Relaxed structures: MgCd2SSe2

In MgCd2SSe2, a fraction x of the Se atoms was replaced by Te. Every composition used one cell of 12 atoms with 4 of these sites, and the atoms and the lattice relaxed.

MgCd2SSe2 (Immm), relaxed in PBEsol (VASP):
{"group": "Immm", "cell": {"a": 3.896, "b": 5.497, "c": 11.703}, "sites": [["Cd", "4i", 0, 0, 0.1597], ["Mg", "2c", 0, 0, 0.5], ["S", "2b", 0, 0.5, 0.5], ["Se", "4j", 0, 0.5, 0.1628]]}

MgCd2SSe2 (Immm), relaxed in LDA (SIESTA):
{"group": "Immm", "cell": {"a": 3.867, "b": 5.464, "c": 11.586}, "sites": [["Cd", "4i", 0, 0, 0.1589], ["Mg", "2c", 0, 0, 0.5], ["S", "2b", 0, 0.5, 0.5], ["Se", "4j", 0, 0.5, 0.1644]]}

Mg2Cd4S2TeSe3 (C2), relaxed in PBEsol (VASP):
{"group": "C2", "cell": {"a": 6.821, "b": 11.923, "c": 6.819, "beta": 109.41}, "sites": [["Cd", "4c", 0.2375, 0.4108, 0.2532], ["Cd", "4c", 0.2441, 0.5981, 0.746], ["Mg", "4c", 0.2378, 0.2419, 0.745], ["S", "2a", 0, 0.2554, 0], ["S", "2b", 0, 0.7453, 0.5], ["Se", "2a", 0, 0.5925, 0], ["Se", "2b", 0, 0.0806, 0.5], ["Se", "2b", 0, 0.4025, 0.5], ["Te", "2a", 0, 0.9221, 0]]}

Mg2Cd4S2TeSe3 (C2), relaxed in LDA (SIESTA):
{"group": "C2", "cell": {"a": 6.779, "b": 11.789, "c": 6.778, "beta": 109.49}, "sites": [["Cd", "4c", 0.2371, 0.9097, 0.752], ["Cd", "4c", 0.2423, 0.0983, 0.2439], ["Mg", "4c", 0.2381, 0.7421, 0.2453], ["S", "2a", 0, 0.2474, 0], ["S", "2b", 0, 0.7541, 0.5], ["Se", "2a", 0, 0.5799, 0], ["Se", "2a", 0, 0.9061, 0], ["Se", "2b", 0, 0.0902, 0.5], ["Te", "2b", 0, 0.4223, 0.5]]}

MgCd2STeSe (C2/c), unstable to distortion according to a learned potential, relaxed in PBEsol (VASP):
{"group": "C2/c", "cell": {"a": 6.887, "b": 12.136, "c": 6.912, "beta": 109.34}, "sites": [["Cd", "8f", 0.2335, 0.0974, 0.4996], ["Mg", "4c", 0.25, 0.25, 0], ["S", "4e", 0, 0.2427, 0.25], ["Se", "4e", 0, 0.0993, 0.75], ["Te", "4e", 0, 0.4258, 0.75]]}

MgCd2STeSe (C2/c), unstable to distortion according to a learned potential, relaxed in LDA (SIESTA):
{"group": "C2/c", "cell": {"a": 6.847, "b": 11.978, "c": 6.871, "beta": 109.42}, "sites": [["Cd", "8f", 0.2307, 0.4026, 0.496], ["Mg", "4c", 0.25, 0.25, 0], ["S", "4e", 0, 0.2545, 0.25], ["Se", "4e", 0, 0.4048, 0.75], ["Te", "4e", 0, 0.0744, 0.75]]}

Mg2Cd4S2Te3Se (C2), unstable to distortion according to a learned potential, relaxed in PBEsol (VASP):
{"group": "C2", "cell": {"a": 6.973, "b": 12.297, "c": 6.98, "beta": 109.33}, "sites": [["Cd", "4c", 0.2403, 0.1027, 0.2542], ["Cd", "4c", 0.247, 0.8989, 0.7471], ["Mg", "4c", 0.2381, 0.2432, 0.7448], ["S", "2a", 0, 0.2447, 0], ["S", "2b", 0, 0.7557, 0.5], ["Se", "2b", 0, 0.0975, 0.5], ["Te", "2a", 0, 0.5772, 0], ["Te", "2a", 0, 0.9082, 0], ["Te", "2b", 0, 0.4272, 0.5]]}

Mg2Cd4S2Te3Se (C2), unstable to distortion according to a learned potential, relaxed in LDA (SIESTA):
{"group": "C2", "cell": {"a": 6.939, "b": 12.127, "c": 6.941, "beta": 109.47}, "sites": [["Cd", "4c", 0.2392, 0.1035, 0.2521], ["Cd", "4c", 0.2433, 0.9002, 0.7436], ["Mg", "4c", 0.237, 0.243, 0.7452], ["S", "2a", 0, 0.2472, 0], ["S", "2b", 0, 0.7535, 0.5], ["Se", "2b", 0, 0.0918, 0.5], ["Te", "2a", 0, 0.5774, 0], ["Te", "2a", 0, 0.9112, 0], ["Te", "2b", 0, 0.4257, 0.5]]}

MgCd2STe2 (Immm), relaxed in r2SCAN (VASP):
{"group": "Immm", "cell": {"a": 4.134, "b": 5.799, "c": 12.524}, "sites": [["Cd", "4i", 0, 0, 0.1451], ["Mg", "2c", 0, 0, 0.5], ["S", "2b", 0, 0.5, 0.5], ["Te", "4j", 0, 0.5, 0.165]]}

MgCd2STe2 (started in Immm), relaxed in PBEsol (VASP):
{"group": "C2/m", "cell": {"a": 7.042, "b": 12.423, "c": 4.082, "beta": 125.39}, "sites": [["Cd", "4g", 0, 0.1445, 0], ["Mg", "2b", 0, 0.5, 0], ["S", "2c", 0, 0, 0.5], ["Te", "4h", 0, 0.3324, 0.5]]}

MgCd2STe2 (started in Immm), relaxed in LDA (SIESTA):
{"group": "C2/m", "cell": {"a": 7.003, "b": 12.289, "c": 4.054, "beta": 125.33}, "sites": [["Cd", "4g", 0, 0.1444, 0], ["Mg", "2b", 0, 0.5, 0], ["S", "2c", 0, 0, 0.5], ["Te", "4h", 0, 0.3311, 0.5]]}
